Tetragonal Li2ZrSiO5 from first principles

Li2ZrSiO5 was built from Li2TiSiO5 (P4/nmm) by replacing Ti by Zr.

How was it computed?
The geometry is from PBEsol (VASP, 520 eV cutoff) under symmetry constraints. Single-point runs followed with the hybrid HSE06 (VASP). Values from the machine-learned potential MACE-MPA-0 follow a separate relaxation.

Computing times, on virtual CPUs of a shared server
Method | k-points | One run
PBEsol (VASP) | 4×4×5 | 3 min on 1 CPU
revTPSS (VASP) | 4×4×5 | 7.2 min on 2 CPUs
HSE06 (VASP) | 2×2×3 | 6.1 min on 4 CPUs
MACE-MPA-0 | n/a | 1.1 s on 1 CPU
One run is the wall time to compute the 18-atom cell from scratch, at fixed geometry with those k-points, plus any analysis of its bands, orbitals and charges, which differs between methods.

Where are the atoms?
The crystal is tetragonal (P4/nmm). Its primitive cell in extended XYZ format, in Å:
18
Lattice="6.7656 0 0 0 6.7656 0 0 0 4.2879" pbc="T T T"
Li 5.074 1.691 2.144
Li 1.691 5.074 2.144
Li 1.691 1.691 2.144
Li 5.074 5.074 2.144
O 3.383 0 1.452
O 0 3.383 2.836
O 3.383 2.038 3.351
O 3.383 4.727 3.351
O 4.727 3.383 0.937
O 0 5.421 0.937
O 0 1.345 0.937
O 2.038 3.383 0.937
O 5.421 0 3.351
O 1.345 0 3.351
Si 3.383 3.383 0
Si 0 0 0
Zr 3.383 0 3.814
Zr 0 3.383 0.474

What is known of its stability?
At 0 K, MACE-MPA-0 finds it unstable, with imaginary vibration at the zone centre (down to 171i cm⁻¹).

What does the calculation predict?
Property | Method and value
Band gap (eV) | PBEsol gives 4.74, HSE06 gives 6.58
Formation energy (eV/atom) | PBEsol gives −2.878, MACE-MPA-0 gives −2.902
Volume per atom (Å³) | PBEsol gives 10.90, MACE-MPA-0 gives 11.25
Bulk modulus (GPa) | MACE-MPA-0 gives 122

In PBEsol the gap is indirect; the valence edge is mainly O p; the conduction edge is mainly Zr d. The force field rigid-ion Morse disagrees on the bulk modulus, giving 176 GPa.